Relaxed structures: MgNb2Ir3

Films of MgNb2Ir3 with (110) faces were cut to different thicknesses. Each has the bulk's composition, and bare surfaces. The in-plane lattice was held at the bulk's, and all atoms relaxed.

MgNb2Ir3 (P4/mmm), relaxed in PBEsol:
{"group": "P4/mmm", "cell": {"a": 2.913, "c": 10.881}, "sites": [["Ir", "1d", 0.5, 0.5, 0.5], ["Ir", "2h", 0.5, 0.5, 0.1651], ["Mg", "1a", 0, 0, 0], ["Nb", "2g", 0, 0, 0.3254]]}

The (110) surface of MgNb2Ir3 (P4/mmm), 4.1 Å film, relaxed in r2SCAN:
12
Lattice="10.7758 0 0 0 4.1731 0 0 0 15.0613" pbc="T T F"
Nb 3.648 2.087 6.359
Nb 7.127 2.087 6.359
Mg 0 2.087 6.492
Ir 2.226 0 6.58
Ir 5.388 0 6.614
Ir 8.55 0 6.58
Ir 5.388 2.087 8.447
Ir 2.226 2.087 8.481
Ir 8.55 2.087 8.481
Mg 0 0 8.57
Nb 3.648 0 8.702
Nb 7.127 0 8.702

The (110) surface of MgNb2Ir3 (P4/mmm), 4.1 Å film, relaxed in PBEsol:
12
Lattice="10.8801 0 0 0 4.1203 0 0 0 15.0613" pbc="T T F"
Nb 3.69 2.06 6.366
Nb 7.19 2.06 6.366
Mg 0 2.06 6.473
Ir 2.245 0 6.589
Ir 5.44 0 6.627
Ir 8.635 0 6.589
Ir 5.44 2.06 8.434
Ir 2.245 2.06 8.472
Ir 8.635 2.06 8.472
Mg 0 0 8.588
Nb 3.69 0 8.695
Nb 7.19 0 8.695

The (110) surface of MgNb2Ir3 (P4/mmm), 6.2 Å film, relaxed in r2SCAN:
18
Lattice="10.7758 0 0 0 4.1731 0 0 0 17.1227" pbc="T T F"
Mg 0 2.087 6.308
Nb 3.596 2.087 6.265
Nb 7.179 2.087 6.265
Ir 2.098 0 6.531
Ir 8.678 0 6.531
Ir 5.388 0 6.59
Mg 0 0 8.561
Nb 3.597 0 8.561
Nb 7.178 0 8.561
Ir 2.063 2.087 8.561
Ir 5.388 2.087 8.561
Ir 8.713 2.087 8.561
Ir 5.388 0 10.532
Ir 2.098 0 10.591
Ir 8.678 0 10.591
Mg 0 2.087 10.815
Nb 3.596 2.087 10.858
Nb 7.179 2.087 10.858

The (110) surface of MgNb2Ir3 (P4/mmm), 6.2 Å film, relaxed in PBEsol:
18
Lattice="10.8801 0 0 0 4.1203 0 0 0 17.1227" pbc="T T F"
Mg 0 2.06 6.284
Nb 3.623 2.06 6.298
Nb 7.257 2.06 6.298
Ir 2.109 0 6.553
Ir 5.44 0 6.618
Ir 8.771 0 6.553
Mg 0 0 8.561
Nb 3.645 0 8.561
Nb 7.236 0 8.561
Ir 2.076 2.06 8.561
Ir 5.44 2.06 8.561
Ir 8.804 2.06 8.561
Ir 5.44 0 10.505
Ir 2.109 0 10.57
Ir 8.771 0 10.57
Mg 0 2.06 10.839
Nb 3.623 2.06 10.825
Nb 7.257 2.06 10.825

The (110) surface of MgNb2Ir3 (P4/mmm), 8.2 Å film, relaxed in r2SCAN:
24
Lattice="10.7758 0 0 0 4.1731 0 0 0 19.184" pbc="T T F"
Mg 0 2.087 6.139
Nb 3.494 2.087 6.255
Nb 7.282 2.087 6.255
Ir 2.013 0 6.45
Ir 8.762 0 6.45
Ir 5.388 0 6.7
Mg 0 0 8.462
Nb 3.523 0 8.481
Nb 7.253 0 8.481
Ir 1.914 2.087 8.504
Ir 8.862 2.087 8.504
Ir 5.388 2.087 8.606
Ir 5.388 0 10.578
Ir 1.914 0 10.68
Ir 8.862 0 10.68
Mg 0 2.087 10.722
Nb 3.523 2.087 10.703
Nb 7.253 2.087 10.703
Ir 5.388 2.087 12.484
Ir 2.013 2.087 12.734
Ir 8.762 2.087 12.734
Nb 3.494 0 12.929
Nb 7.282 0 12.929
Mg 0 0 13.045

The (110) surface of MgNb2Ir3 (P4/mmm), 8.2 Å film, relaxed in PBEsol:
24
Lattice="10.8801 0 0 0 4.1203 0 0 0 19.184" pbc="T T F"
Mg 0 2.06 6.164
Nb 3.544 2.06 6.355
Nb 7.336 2.06 6.355
Ir 2.023 0 6.499
Ir 8.857 0 6.499
Ir 5.44 0 6.725
Mg 0 0 8.472
Nb 3.557 0 8.528
Nb 7.323 0 8.528
Ir 1.895 2.06 8.521
Ir 8.985 2.06 8.521
Ir 5.44 2.06 8.604
Ir 5.44 0 10.58
Ir 1.895 0 10.663
Ir 8.985 0 10.663
Mg 0 2.06 10.712
Nb 3.557 2.06 10.656
Nb 7.323 2.06 10.656
Ir 5.44 2.06 12.459
Ir 2.023 2.06 12.685
Ir 8.857 2.06 12.685
Nb 3.544 0 12.829
Nb 7.336 0 12.829
Mg 0 0 13.02
